LaCu4Pd (F-43m)

LaCu4Pd was built from LaPt4Pd (F-43m) by replacing Pt by Cu.

How was it computed?
Our DFT code relaxed the cell in r2SCAN, with our DFT code's soft PAW datasets, plane waves to 500 eV, Gaussian smearing of 0.1 eV. A copy was also relaxed with the hybrid HSE06 (our DFT code).

Computing times, on virtual CPUs of a shared AMD EPYC server
Method | k-points | One run
r2SCAN (our DFT code) | 8×8×8 | 38 s on 1 CPU
TM (VASP) | 8×8×8 | not given
revTPSS (VASP) | 8×8×8 | not given
HSE06 (our DFT code) | 7×7×7 | 64 s on 4 CPUs
HISS (our DFT code) | 7×7×7 | 62 s on 4 CPUs
One run is the wall time to compute the 6-atom cell from scratch, at fixed geometry with those k-points, plus any analysis of its bands, orbitals and charges, which differs between methods.

The plasma energy is the unscreened one, from the bands' slopes on the Fermi surface, which was sampled on a fine grid of its own, and not on the k-mesh. It is not the plasmon's energy, which is shifted by transitions between bands. Among metals that have been measured, Drude fits to optical data mostly come within 10% of such values for simple and noble metals. They are up to about 40% lower for transition metals and their compounds, and lower still for strongly correlated ones. The resistivity is only the part that phonons cause in a perfect, ordered crystal, by the Boltzmann equation with harmonic phonons and no thermal expansion. In tests, half of 74 compounds measured 1.1 to 2 times r2SCAN's value, or 1.2 to 2.1 times PBEsol's, in part from their defects. A quarter measured more, carbides often several times as much, and a few about a third less than was computed. HSE06 tends to make a metal's bands too wide and its moments too large, so a GGA is often nearer to measurement.

What does the calculation predict?
Property | Method and value
Formation energy (eV/atom) | r2SCAN gives −0.266, HSE06 gives −0.327
Volume per atom (Å³) | r2SCAN gives 15.37, HSE06 gives 15.81
Resistivity from phonons at 300 K (mean over directions), in μΩ cm | r2SCAN gives 32.5
Drude plasma energy (mean over directions), in eV | r2SCAN gives 4.16

It has no band gap in r2SCAN. It has none in HSE06 or HISS either.

What is known of its stability?
At 0 K, r2SCAN finds no imaginary vibration in a supercell of 48 atoms.

Where are the atoms?
data_LaCu4Pd
_symmetry_space_group_name_H-M 'F-43m'
_symmetry_Int_Tables_number 216
_cell_length_a 7.173
_cell_length_b 7.173
_cell_length_c 7.173
_cell_angle_alpha 90
_cell_angle_beta 90
_cell_angle_gamma 90
loop_
_atom_site_label
_atom_site_fract_x
_atom_site_fract_y
_atom_site_fract_z
Pd1 0.25 0.25 0.25
La1 0 0 0
Cu1 0.1231 0.1231 0.6231